Relaxed structures: Cu3BiSe2O8Cl

One point defect at a time was put into Cu3BiSe2O8Cl: Cu vacancy (site 1 of 2); Cu-on-Se antisite. The perfect cell has 30 atoms. Its lattice was held, and the atoms relaxed.

Cu3BiSe2O8Cl (Pmmn), spin-polarized, relaxed in PBE+D3(BJ) (VASP):
{"group": "Pmmn", "origin": 2, "cell": {"a": 6.373, "b": 9.712, "c": 7.214}, "sites": [["Bi", "2a", 0.25, 0.25, 0.7474], ["Cl", "2b", 0.25, 0.75, 0.8441], ["Cu", "2a", 0.25, 0.25, 0.2077], ["Cu", "4c", 0, 0, 0], ["O", "4e", 0.25, 0.1133, 0.0091], ["O", "4e", 0.25, 0.1186, 0.4163], ["O", "8g", 0.0383, 0.5839, 0.2491], ["Se", "4e", 0.25, 0.5576, 0.3975]]}

A neutral Cu vacancy (site 1 of 2) in Cu3BiSe2O8Cl (Pmmn), 30-atom cell, spin-polarized, relaxed in PBE+D3(BJ) (VASP):
{"group": "P-1", "cell": {"a": 6.373, "b": 7.214, "c": 9.712, "alpha": 90.0, "beta": 90.0, "gamma": 90.0}, "sites": [["Bi", "2i", 0.2488, 0.2491, 0.2391], ["Cl", "2i", 0.3038, 0.1415, 0.6739], ["Cu", "1b", 0, 0, 0.5], ["Cu", "1d", 0.5, 0, 0], ["Cu", "1f", 0.5, 0, 0.5], ["Cu", "2i", 0.2613, 0.791, 0.2545], ["O", "2i", 0.0142, 0.7189, 0.939], ["O", "2i", 0.0454, 0.7671, 0.6014], ["O", "2i", 0.2055, 0.5927, 0.3819], ["O", "2i", 0.2481, 0.9802, 0.3882], ["O", "2i", 0.2762, 0.9797, 0.1265], ["O", "2i", 0.2923, 0.5885, 0.1255], ["O", "2i", 0.4393, 0.771, 0.906], ["O", "2i", 0.4657, 0.7071, 0.5876], ["Se", "2i", 0.2339, 0.5962, 0.5599], ["Se", "2i", 0.246, 0.6049, 0.9488]]}

A neutral Cu-on-Se antisite in Cu3BiSe2O8Cl (Pmmn), 30-atom cell, spin-polarized, relaxed in PBE+D3(BJ) (VASP):
30
Lattice="-6.3731 0 0 0 0 -7.2136 0 -9.7115 0" pbc="T T T"
O -3.187 -3.601 -7.076
Cu -4.826 -2.557 -7.15
Cu -1.547 -2.557 -7.15
O -3.187 -6.295 -6.965
Cl 0 -4.505 -6.086
Cu -3.187 -4.828 -5.614
O -4.779 -8.051 -5.461
O -1.594 -8.051 -5.461
O -4.528 -1.582 -5.469
O -1.846 -1.582 -5.469
Bi 0 -9.614 -5.359
Cu -3.187 -7.626 -4.688
Se -3.187 -1.767 -4.393
O -3.187 -5.922 -4.057
O -3.187 -3.473 -4.145
O 0 -8.515 -2.975
O 0 -1.356 -2.993
Se 0 -6.803 -2.817
Se 0 -3.07 -2.839
Bi -3.187 -4.955 -1.933
O -5.017 -3.323 -1.776
O -1.357 -3.323 -1.776
O -5.029 -6.516 -1.734
O -1.344 -6.516 -1.734
Cu 0 -0.105 -1.526
Cl -3.187 -9.414 -1.238
O 0 -8.469 -0.195
O 0 -1.373 -0.119
Cu -4.784 -7.391 -0.005
Cu -1.589 -7.391 -0.005
